Relaxed structures: La4CuAlO8

Biaxial strain was applied to La4CuAlO8 in the (010) plane. Positive strain is tensile. Indices refer to the conventional cell of the ordered crystal (C2/m). The atoms and the rest of the lattice relaxed, so that the only stress is the imposed one.

La4CuAlO8 (C2/m), -2.4% biaxial strain in the (010) plane, relaxed in PBEsol (VASP):
{"group": "C2/m", "cell": {"a": 12.189, "b": 5.467, "c": 5.468, "beta": 90.38}, "sites": [["Al", "2a", 0, 0, 0], ["Cu", "2d", 0, 0.5, 0.5], ["La", "4i", 0.135, 0, 0.507], ["La", "4i", 0.1383, 0.5, 0.9843], ["O", "4i", 0.1693, 0, 0.9615], ["O", "4i", 0.1856, 0.5, 0.5573], ["O", "8j", 0.0112, 0.2384, 0.2327]]}

La4CuAlO8 (C2/m), -1.2% biaxial strain in the (010) plane, relaxed in PBEsol (VASP):
{"group": "C2/m", "cell": {"a": 12.339, "b": 5.403, "c": 5.535, "beta": 90.38}, "sites": [["Al", "2a", 0, 0, 0], ["Cu", "2d", 0, 0.5, 0.5], ["La", "4i", 0.1348, 0, 0.5082], ["La", "4i", 0.1386, 0.5, 0.982], ["O", "4i", 0.1691, 0, 0.9549], ["O", "4i", 0.1874, 0.5, 0.5642], ["O", "8j", 0.0126, 0.2398, 0.2313]]}

La4CuAlO8 (C2/m), +1.2% biaxial strain in the (010) plane, relaxed in PBEsol (VASP):
{"group": "C2/m", "cell": {"a": 12.638, "b": 5.289, "c": 5.669, "beta": 90.38}, "sites": [["Al", "2a", 0, 0, 0], ["Cu", "2d", 0, 0.5, 0.5], ["La", "4i", 0.1349, 0, 0.5101], ["La", "4i", 0.1387, 0.5, 0.9781], ["O", "4i", 0.1688, 0, 0.9446], ["O", "4i", 0.1903, 0.5, 0.5739], ["O", "8j", 0.0145, 0.2427, 0.2287]]}

La4CuAlO8 (C2/m), +2.4% biaxial strain in the (010) plane, relaxed in PBEsol (VASP):
{"group": "C2/m", "cell": {"a": 12.788, "b": 5.24, "c": 5.736, "beta": 90.38}, "sites": [["Al", "2a", 0, 0, 0], ["Cu", "2d", 0, 0.5, 0.5], ["La", "4i", 0.1352, 0, 0.5111], ["La", "4i", 0.1386, 0.5, 0.9762], ["O", "4i", 0.1687, 0, 0.94], ["O", "4i", 0.1915, 0.5, 0.5777], ["O", "8j", 0.0152, 0.2439, 0.2274]]}

La4CuAlO8 (C2/m), +2.4% biaxial strain in the (010) plane, other dimensions held, relaxed in PBEsol (VASP):
{"group": "C2/m", "cell": {"a": 12.788, "b": 5.344, "c": 5.736, "beta": 90.38}, "sites": [["Al", "2a", 0, 0, 0], ["Cu", "2d", 0, 0.5, 0.5], ["La", "4i", 0.1352, 0, 0.5117], ["La", "4i", 0.1384, 0.5, 0.9754], ["O", "4i", 0.169, 0, 0.9378], ["O", "4i", 0.192, 0.5, 0.5799], ["O", "8j", 0.0155, 0.2423, 0.2277]]}
